Relaxed structures: SnTe2

Films of SnTe2 with (0001) faces were cut to different thicknesses. Each has the bulk's composition, and bare surfaces. The in-plane lattice was held at the bulk's, and all atoms relaxed.

The (0001) surface of SnTe2 (P-3m1), 5.7 Å film, relaxed in PBEsol:
3
Lattice="4.2753 0 0 -2.1377 3.7025 0 0 0 16.5003" pbc="T T F"
Te 2.138 1.234 6.556
Sn 0 0 8.25
Te 0 2.468 9.944

The (0001) surface of SnTe2 (P-3m1), 11.4 Å film, relaxed in PBEsol:
6
Lattice="4.2753 0 0 -2.1377 3.7025 0 0 0 22.2126" pbc="T T F"
Te 2.138 1.234 6.666
Sn 0 0 8.311
Te 0 2.468 10.066
Te 2.138 1.234 12.146
Sn 0 0 13.902
Te 0 2.468 15.547

The (0001) surface of SnTe2 (P-3m1), 17.1 Å film, relaxed in PBEsol:
9
Lattice="4.2753 0 0 -2.1377 3.7025 0 0 0 27.9249" pbc="T T F"
Te 2.138 1.234 6.674
Sn 0 0 8.315
Te 0 2.468 10.135
Te 2.138 1.234 12.212
Sn 0 0 13.962
Te 0 2.468 15.713
Te 2.138 1.234 17.79
Sn 0 0 19.61
Te 0 2.468 21.251

The (0001) surface of SnTe2 (P-3m1), 22.8 Å film, relaxed in PBEsol:
12
Lattice="4.2753 0 0 -2.1377 3.7025 0 0 0 33.6372" pbc="T T F"
Te 2.138 1.234 6.655
Sn 0 0 8.311
Te 0 2.468 10.111
Te 2.138 1.234 12.263
Sn 0 0 13.992
Te 0 2.468 15.769
Te 2.138 1.234 17.868
Sn 0 0 19.645
Te 0 2.468 21.375
Te 2.138 1.234 23.527
Sn 0 0 25.326
Te 0 2.468 26.982
